Relaxed structures: LaCuSO

In LaCuSO, every La atom was replaced by Sc, Ga or Au. Each began in the structure of LaCuSO, and the atoms and the lattice relaxed within its symmetry.

LaCuSO (R3m), relaxed in SOGGA11-X (VASP):
{"group": "R3m", "cell": {"a": 4.074, "c": 19.444}, "sites": [["Cu", "3a", 0, 0, 0.5105], ["La", "3a", 0, 0, 0.982], ["O", "3a", 0, 0, 0.6059], ["S", "3a", 0, 0, 0.4016]]}

ScCuSO (R3m), relaxed in PBEsol (VASP):
{"group": "R3m", "cell": {"a": 3.432, "c": 18.948}, "sites": [["Cu", "3a", 0, 0, 0.5101], ["O", "3a", 0, 0, 0.6067], ["S", "3a", 0, 0, 0.3997], ["Sc", "3a", 0, 0, 0.9835]]}

GaCuSO (R3m), relaxed in SOGGA11-X (VASP):
{"group": "R3m", "cell": {"a": 3.335, "c": 18.894}, "sites": [["Cu", "3a", 0, 0, 0.508], ["Ga", "3a", 0, 0, 0.9906], ["O", "3a", 0, 0, 0.6068], ["S", "3a", 0, 0, 0.3945]]}

AuCuSO (R3m), unstable to distortion according to a learned potential, relaxed in r2SCAN (VASP):
{"group": "R3m", "cell": {"a": 3.677, "c": 18.056}, "sites": [["Au", "3a", 0, 0, 0.0066], ["Cu", "3a", 0, 0, 0.4925], ["O", "3a", 0, 0, 0.3932], ["S", "3a", 0, 0, 0.6077]]}

AuCuSO (R3m), held on the lattice of LaCuSO, relaxed in PBEsol (VASP):
{"group": "R3m", "cell": {"a": 4.014, "c": 18.955}, "sites": [["Au", "3a", 0, 0, 0.9991], ["Cu", "3a", 0, 0, 0.5072], ["O", "3a", 0, 0, 0.6036], ["S", "3a", 0, 0, 0.3901]]}
